Crystal record: Sn3Si7 (R3m)

The starting structure is that of Si (Fd-3m), with 3/10 of the Si replaced by Sn in one ordered arrangement.

Method
The DFT code relaxed the cell in PBEsol, with the DFT code's soft PAW datasets, plane waves to 420 eV, Gaussian smearing of 0.1 eV. A copy was also relaxed with the machine-learned potential PET-OMAD-S.

Computing times, on virtual CPUs of a shared Intel Xeon (Granite Rapids) server
Method | k-points | One run
PBEsol | 9×9×9 | 3.4 min on 2 CPUs
PET-OMAD-S | n/a | under 1 s on 1 CPU
One run is the wall time to compute the 10-atom cell from scratch, at fixed geometry with those k-points, plus any analysis of its bands, orbitals and charges, which differs between methods.

The density of states is a broadened average over interpolated bands, and can be 20% or more from the value at the Fermi level itself.

Structure
{"space_group": "R3m (No. 160, hexagonal axes)", "abc_angstrom": [4.077, 4.077, 50.033], "angles": [90, 90, 120], "sites": [["Si", "3a", 0, 0, 0.6931], ["Si", "3a", 0, 0, 0.454], ["Si", "3a", 0, 0, 0.5005], ["Si", "3a", 0, 0, 0.252], ["Si", "3a", 0, 0, 0.905], ["Si", "3a", 0, 0, 0.6462], ["Si", "3a", 0, 0, 0.2991], ["Sn", "3a", 0, 0, 0.0454], ["Sn", "3a", 0, 0, 0.1015], ["Sn", "3a", 0, 0, 0.853]]}

Properties
Property | PBEsol | PET-OMAD-S
Formation energy (eV/atom) | 0.128 | 0.125
Volume per atom (Å³) | 24.00 | 23.97
Bulk modulus (GPa) | n/a | 67
Density of states at E_F (states/eV per atom) | 0.07 | n/a
Highest phonon at Γ (cm⁻¹) | 470 | 463

It has no band gap in PBEsol, and the states at the Fermi level are mainly Si p and Sn p.

Stability
At 0 K, PBEsol finds no imaginary vibration at the zone centre. In PBEsol it is unstable against its elements.